Y2Sc3GaN6 (C2/m)

Y2Sc3GaN6 was modelled from Y2Sc3AlN6 (C2/m; itself made from ScN by substitution) by replacing Al by Ga.

PBE: plane-wave DFT, gave the structure
PET-OMAD-S+D3(BJ): machine-learned potential, relaxed for itself
r2SCAN: meta-GGA DFT, relaxed for itself

Computing times, on virtual CPUs of a shared Intel Xeon (Granite Rapids) server
Method | k-points | One run
PBE | 5×5×5 | 72 s on 1 CPU
r2SCAN | 5×5×5 | 41 s on 1 CPU
PET-OMAD-S+D3(BJ) | n/a | under 1 s on 1 CPU
One run is the wall time to compute the 12-atom cell from scratch, at fixed geometry with those k-points, plus any analysis of its bands, orbitals and charges, which differs between methods.

The crystal is monoclinic (C2/m). Its primitive cell in fractional coordinates:
a, b, c = 5.654, 5.654, 5.678 Å; α, β, γ = 100.3°, 100.3°, 119.11°
N 0.272 0.272 0.7504
N 0.728 0.728 0.2496
N 0.5915 0.9145 0.764
N 0.4085 0.0855 0.236
N 0.0855 0.4085 0.236
N 0.9145 0.5915 0.764
Ga 0 0 0
Sc 0.5 0.5 0.5
Sc 0.3363 0.6637 0
Sc 0.6637 0.3363 0
Y 0.1664 0.8336 0.5
Y 0.8336 0.1664 0.5

Y has 6 N at 2.35 to 2.40 Å; Sc has 6 N at 2.23 to 2.32 Å; Ga has 6 N at 2.22 to 2.45 Å.

Property | PBE | PET-OMAD-S+D3(BJ) | r2SCAN
Band gap (eV) | 0.48 | n/a | 0.83
Formation energy (eV/atom) | −1.423 | −1.752 | −1.688
Volume per atom (Å³) | 12.37 | 11.67 | 12.21
Bulk modulus (GPa) | 177 | 192 | 191
Harmonic-mean electron mass (m_e) | 0.289 | n/a | n/a
Harmonic-mean hole mass (m_e) | 0.42 | n/a | n/a
Mean electronic permittivity | 10.32 | n/a | n/a
Shear modulus (GPa) | 97 | 119 | 109

In PBE the gap is indirect; the valence edge is mainly N p; the conduction edge is mainly Sc d and Y d.

At 0 K, PBE finds it unstable, with imaginary vibration at the zone centre (down to 64i cm⁻¹).